Relaxed structures: InP

Biaxial strain was applied to InP in the (111) plane. Positive strain is tensile. The atoms and the rest of the lattice relaxed, so that the only stress is the imposed one.

InP (F-43m), -0.75% biaxial strain in the (111) plane, relaxed in PBEsol (Quantum ESPRESSO):
{"group": "R3m", "cell": {"a": 4.128, "c": 10.234}, "sites": [["In", "3a", 0, 0, 0.0007], ["P", "3a", 0, 0, 0.2493]]}

InP (F-43m), -0.75% biaxial strain in the (111) plane, relaxed in PBEsol+D3(BJ) (GPAW):
{"group": "R3m", "cell": {"a": 4.084, "c": 10.129}, "sites": [["In", "3a", 0, 0, 0.9992], ["P", "3a", 0, 0, 0.7508]]}

InP (F-43m), -0.75% biaxial strain in the (111) plane, relaxed in WC (SIESTA):
{"group": "R3m", "cell": {"a": 4.153, "c": 10.296}, "sites": [["In", "3a", 0, 0, 0.9993], ["P", "3a", 0, 0, 0.7507]]}

InP (F-43m), +0.75% biaxial strain in the (111) plane, relaxed in PBEsol (Quantum ESPRESSO):
{"group": "R3m", "cell": {"a": 4.19, "c": 10.14}, "sites": [["In", "3a", 0, 0, 0.0007], ["P", "3a", 0, 0, 0.7493]]}

InP (F-43m), +0.75% biaxial strain in the (111) plane, relaxed in PBEsol+D3(BJ) (GPAW):
{"group": "R3m", "cell": {"a": 4.146, "c": 10.03}, "sites": [["In", "3a", 0, 0, 0.0008], ["P", "3a", 0, 0, 0.7492]]}

InP (F-43m), +0.75% biaxial strain in the (111) plane, relaxed in WC (SIESTA):
{"group": "R3m", "cell": {"a": 4.216, "c": 10.204}, "sites": [["In", "3a", 0, 0, 0.9993], ["P", "3a", 0, 0, 0.2507]]}

InP (F-43m), +1.5% biaxial strain in the (111) plane, relaxed in PBEsol (Quantum ESPRESSO):
{"group": "R3m", "cell": {"a": 4.221, "c": 10.094}, "sites": [["In", "3a", 0, 0, 0.0013], ["P", "3a", 0, 0, 0.7487]]}

InP (F-43m), +1.5% biaxial strain in the (111) plane, relaxed in PBEsol+D3(BJ) (GPAW):
{"group": "R3m", "cell": {"a": 4.177, "c": 9.982}, "sites": [["In", "3a", 0, 0, 0.0015], ["P", "3a", 0, 0, 0.7485]]}

InP (F-43m), +1.5% biaxial strain in the (111) plane, relaxed in WC (SIESTA):
{"group": "R3m", "cell": {"a": 4.247, "c": 10.159}, "sites": [["In", "3a", 0, 0, 0.9987], ["P", "3a", 0, 0, 0.2513]]}

InP (F-43m), +1.5% biaxial strain in the (111) plane, other dimensions held, relaxed in PBEsol (Quantum ESPRESSO):
{"group": "R3m", "cell": {"a": 4.221, "c": 10.187}, "sites": [["In", "3a", 0, 0, 0.0008], ["P", "3a", 0, 0, 0.7492]]}

InP (F-43m), +1.5% biaxial strain in the (111) plane, other dimensions held, relaxed in PBEsol+D3(BJ) (GPAW):
{"group": "R3m", "cell": {"a": 4.177, "c": 10.079}, "sites": [["In", "3a", 0, 0, 0.0009], ["P", "3a", 0, 0, 0.7491]]}

InP (F-43m), +1.5% biaxial strain in the (111) plane, other dimensions held, relaxed in WC (SIESTA):
{"group": "R3m", "cell": {"a": 4.247, "c": 10.25}, "sites": [["In", "3a", 0, 0, 0.9992], ["P", "3a", 0, 0, 0.2508]]}
